Relaxed structures: Ta3CrSe8

In a sheet of Ta3CrSe8, one Se atom in 24 (site 3 of 4) was replaced by Cl or As. All runs used one cell of 36 atoms, in which the atoms and the in-plane lattice relaxed.

Cl substituting for Se (site 3 of 4) in a sheet of Ta3CrSe8, 1 in 24, spin-polarized, relaxed in LDA:
36
Lattice="10.2138 0 0 0 11.6131 0 0 0 16.42" pbc="T T F"
Se 5.176 1.094 6.479
Se 8.443 1.094 6.479
Se 6.809 3.978 6.521
Se 3.42 3.967 6.551
Se 10.199 3.967 6.551
Se 1.702 6.551 6.59
Se 5.118 6.581 6.639
Se 8.501 6.581 6.639
Se 1.702 0.98 6.699
Se 0.008 9.64 6.709
Se 3.396 9.64 6.709
Se 6.809 9.618 6.697
Ta 6.809 0.106 8.219
Ta 3.688 0.166 8.175
Ta 9.931 0.166 8.175
Ta 1.702 3.122 8.194
Ta 5.138 3.14 8.231
Ta 8.48 3.14 8.231
Cr -0.001 5.746 8.233
Cr 3.405 5.746 8.233
Cr 6.809 5.69 8.239
Ta 1.702 8.344 8.172
Ta 5.089 8.436 8.209
Ta 8.529 8.436 8.209
Cl 1.702 10.657 9.446
Se 3.41 2.01 9.835
Se 10.208 2.01 9.835
Se 1.702 4.97 9.814
Se 5.095 4.989 9.841
Se 8.524 4.989 9.841
Se 5.135 10.595 9.83
Se 8.483 10.595 9.83
Se 6.809 2.033 9.858
Se 0.016 7.621 9.89
Se 3.389 7.621 9.89
Se 6.809 7.594 9.867

As substituting for Se (site 3 of 4) in a sheet of Ta3CrSe8, 1 in 24, spin-polarized, relaxed in LDA:
36
Lattice="10.1953 0 0 0 11.5917 0 0 0 16.42" pbc="T T F"
Se 3.4 3.997 6.548
Se 6.797 3.993 6.547
Se 10.194 3.997 6.548
Se 1.699 6.605 6.592
Se 5.099 6.6 6.595
Se 8.495 6.6 6.595
Se 3.409 9.548 6.555
Se 10.185 9.548 6.555
Se 6.797 9.555 6.586
Se 1.699 1.007 6.673
Se 5.071 1.004 6.674
Se 8.523 1.004 6.674
Ta 1.699 3.199 8.237
Ta 5.096 3.196 8.235
Ta 8.498 3.196 8.235
Cr 0 5.873 8.2
Cr 3.398 5.873 8.2
Cr 6.797 5.875 8.197
Ta 5.098 8.447 8.206
Ta 8.495 8.447 8.206
Ta 1.699 8.471 8.183
Ta 0.04 11.426 8.219
Ta 3.358 11.426 8.219
Ta 6.797 11.512 8.174
Se 0.007 1.974 9.733
Se 3.391 1.974 9.733
Se 6.797 1.989 9.752
Se 1.699 5.042 9.816
Se 5.095 5.041 9.814
Se 8.498 5.041 9.814
Se 5.103 10.549 9.836
Se 8.491 10.549 9.836
Se 0.011 7.65 9.89
Se 3.387 7.65 9.89
Se 6.797 7.637 9.895
As 1.699 10.545 9.898
